Relaxed structures: RuPtAl4

In RuPtAl4, one Al atom in 16 (4-fold site) was replaced by Si or Hg. All runs used one cell of 24 atoms, in which the atoms and the lattice relaxed.

RuPtAl4 (R-3m), relaxed in mBEEF (VASP):
{"group": "R-3m", "cell": {"a": 4.115, "c": 20.388}, "sites": [["Al", "6c", 0, 0, 0.1223], ["Al", "6c", 0, 0, 0.373], ["Pt", "3b", 0, 0, 0.5], ["Ru", "3a", 0, 0, 0]]}

Si substituting for Al (4-fold site) in RuPtAl4 (R-3m), 1 in 16, relaxed in r2SCAN (VASP):
{"group": "R3m", "cell": {"a": 8.236, "c": 20.498}, "sites": [["Al", "3a", 0, 0, 0.1167], ["Al", "3a", 0, 0, 0.624], ["Al", "3a", 0, 0, 0.8667], ["Al", "9b", 0.005, 0.5025, 0.3768], ["Al", "9b", 0.1669, 0.3338, 0.9549], ["Al", "9b", 0.1707, 0.3413, 0.4633], ["Al", "9b", 0.1732, 0.3465, 0.2103], ["Pt", "3a", 0, 0, 0.9948], ["Pt", "9b", 0.0089, 0.5045, 0.0029], ["Ru", "3a", 0, 0, 0.4955], ["Ru", "9b", 0.1758, 0.3516, 0.8331], ["Si", "3a", 0, 0, 0.3781]]}

Si substituting for Al (4-fold site) in RuPtAl4 (R-3m), 1 in 16, relaxed in PBEsol (VASP):
{"group": "R3m", "cell": {"a": 8.238, "c": 20.429}, "sites": [["Al", "3a", 0, 0, 0.1205], ["Al", "3a", 0, 0, 0.6233], ["Al", "3a", 0, 0, 0.868], ["Al", "9b", 0.0001, 0.5, 0.6217], ["Al", "9b", 0.0042, 0.5021, 0.3769], ["Al", "9b", 0.1696, 0.3392, 0.4626], ["Al", "9b", 0.1716, 0.3431, 0.2091], ["Pt", "3a", 0, 0, 0.9965], ["Pt", "9b", 0.0091, 0.5045, 0.0024], ["Ru", "3a", 0, 0, 0.4958], ["Ru", "9b", 0.1728, 0.3457, 0.8332], ["Si", "3a", 0, 0, 0.3783]]}

Si substituting for Al (4-fold site) in RuPtAl4 (R-3m), 1 in 16, relaxed in mBEEF (VASP):
{"group": "R3m", "cell": {"a": 8.213, "c": 20.334}, "sites": [["Al", "3a", 0, 0, 0.1235], ["Al", "3a", 0, 0, 0.6229], ["Al", "3a", 0, 0, 0.8699], ["Al", "9b", 0.004, 0.502, 0.3769], ["Al", "9b", 0.1667, 0.3334, 0.9556], ["Al", "9b", 0.1686, 0.3373, 0.4614], ["Al", "9b", 0.1706, 0.3413, 0.2083], ["Pt", "3a", 0, 0, 0.9983], ["Pt", "9b", 0.0085, 0.5043, 0.0018], ["Ru", "3a", 0, 0, 0.4958], ["Ru", "9b", 0.1705, 0.341, 0.8334], ["Si", "3a", 0, 0, 0.3776]]}

Hg substituting for Al (4-fold site) in RuPtAl4 (R-3m), 1 in 16, relaxed in r2SCAN (VASP):
{"group": "R3m", "cell": {"a": 8.308, "c": 20.72}, "sites": [["Al", "3a", 0, 0, 0.1274], ["Al", "3a", 0, 0, 0.3795], ["Al", "3a", 0, 0, 0.8733], ["Al", "9b", 0.0005, 0.5002, 0.6212], ["Al", "9b", 0.0013, 0.5007, 0.1267], ["Al", "9b", 0.006, 0.503, 0.8715], ["Al", "9b", 0.1692, 0.3385, 0.7122], ["Hg", "3a", 0, 0, 0.6228], ["Pt", "3a", 0, 0, 0.9991], ["Pt", "9b", 0.016, 0.508, 0.0023], ["Ru", "3a", 0, 0, 0.4969], ["Ru", "9b", 0.0023, 0.5012, 0.4997]]}

Hg substituting for Al (4-fold site) in RuPtAl4 (R-3m), 1 in 16, relaxed in PBEsol (VASP):
{"group": "R3m", "cell": {"a": 8.291, "c": 20.688}, "sites": [["Al", "3a", 0, 0, 0.1265], ["Al", "3a", 0, 0, 0.3793], ["Al", "3a", 0, 0, 0.8724], ["Al", "9b", 0.0001, 0.5, 0.1271], ["Al", "9b", 0.0009, 0.5004, 0.6211], ["Al", "9b", 0.0035, 0.5017, 0.8724], ["Al", "9b", 0.1682, 0.3364, 0.7119], ["Hg", "3a", 0, 0, 0.6226], ["Pt", "3a", 0, 0, 0.9989], ["Pt", "9b", 0.0154, 0.5077, 0.0024], ["Ru", "3a", 0, 0, 0.4967], ["Ru", "9b", 0.0002, 0.5001, 0.4997]]}

Hg substituting for Al (4-fold site) in RuPtAl4 (R-3m), 1 in 16, relaxed in mBEEF (VASP):
{"group": "R3m", "cell": {"a": 8.262, "c": 20.596}, "sites": [["Al", "3a", 0, 0, 0.1262], ["Al", "3a", 0, 0, 0.3785], ["Al", "3a", 0, 0, 0.8723], ["Al", "9b", 0.0007, 0.5004, 0.6214], ["Al", "9b", 0.0017, 0.5009, 0.873], ["Al", "9b", 0.167, 0.3339, 0.4604], ["Al", "9b", 0.1676, 0.3352, 0.7114], ["Hg", "3a", 0, 0, 0.6225], ["Pt", "3a", 0, 0, 0.9989], ["Pt", "9b", 0.0151, 0.5076, 0.0025], ["Ru", "3a", 0, 0, 0.4959], ["Ru", "9b", 0.167, 0.3341, 0.8331]]}
